Tetragonal Y8InSe4 from first principles

The starting structure is a calculated one from the Alexandria database (agm006044946).

Structure relaxed by r2SCAN in our DFT code. Also run on that structure: the hybrid HSE06 (our DFT code). Relaxed separately: PBEsol (our DFT code).

Computing times, on virtual CPUs of a shared AMD EPYC server
Method | k-points | One run
r2SCAN (our DFT code) | 8×8×8 | 2.1 min on 2 CPUs
r2SCAN (VASP) | 8×8×8 | not given
PBEsol (our DFT code) | 8×8×8 | 84 s on 2 CPUs
HSE06 (our DFT code) | 8×8×8 | 76 s on 16 CPUs
HISS (our DFT code) | 8×8×8 | 81 s on 16 CPUs
One run is the wall time to compute the 13-atom cell from scratch, at fixed geometry with those k-points, plus any analysis of its bands, orbitals and charges, which differs between methods.

HSE06 tends to make a metal's bands too wide and its moments too large, so a GGA is often nearer to measurement. The density of states is a broadened average over interpolated bands, and can be 20% or more from the value at the Fermi level itself.

The crystal is tetragonal (I4/m). Its primitive cell in extended XYZ format, in Å:
13
Lattice="0 0 -3.981 6.7025 -6.7025 -1.9905 -6.7025 -6.7025 1.9905" pbc="T T T"
Se 2.619 -4.572 -1.991
Se -2.619 -8.833 -1.991
Se 2.131 -9.321 -3.981
Se -2.131 -4.084 0
Y -2.099 -6.071 -1.991
Y 2.099 -7.334 -1.991
Y 0.632 -4.603 -3.981
Y -0.632 -8.802 0
Y -1.603 -2.113 -1.991
Y 1.603 -11.292 -1.991
Y 4.59 -5.1 -3.981
Y -4.59 -8.305 0
In 0 0 0

At 0 K, PBEsol finds no imaginary vibration at the zone centre.

Property | Method and value
Formation energy (eV/atom) | r2SCAN gives −1.294, PBEsol gives −1.167
Volume per atom (Å³) | r2SCAN gives 27.51, PBEsol gives 26.39
Bulk modulus (GPa) | PBEsol gives 65
Density of states within 0.4 eV of E_F (states/eV per atom) | r2SCAN gives 0.63, HSE06 gives 0.48, PBEsol gives 0.69
Shear modulus (GPa) | PBEsol gives 33
Debye temperature from elasticity (K) | PBEsol gives 271

It has no band gap in r2SCAN, and the states at the Fermi level are mainly Y d. It has none in HSE06 or HISS either.